Relaxed structures: LaAl2BO6

In LaAl2BO6, every La atom was replaced by Y, Ce, Nd or Lu. Each began in the structure of LaAl2BO6, and the atoms and the lattice relaxed within its symmetry.

LaAl2BO6 (R32), unstable to distortion according to a learned potential, relaxed in PBEsol:
{"group": "R32", "cell": {"a": 4.977, "c": 13.919}, "sites": [["Al", "6c", 0, 0, 0.2577], ["B", "3b", 0, 0, 0.5], ["La", "3a", 0, 0, 0], ["O", "9d", 0, 0.4434, 0], ["O", "9e", 0, 0.7067, 0.5]]}

YAl2BO6 (R32), held on the lattice of LaAl2BO6, relaxed in PBEsol:
{"group": "R32", "cell": {"a": 4.977, "c": 13.919}, "sites": [["Al", "6c", 0, 0, 0.2589], ["B", "3b", 0, 0, 0.5], ["O", "9d", 0, 0.417, 0], ["O", "9e", 0, 0.7065, 0.5], ["Y", "3a", 0, 0, 0]]}
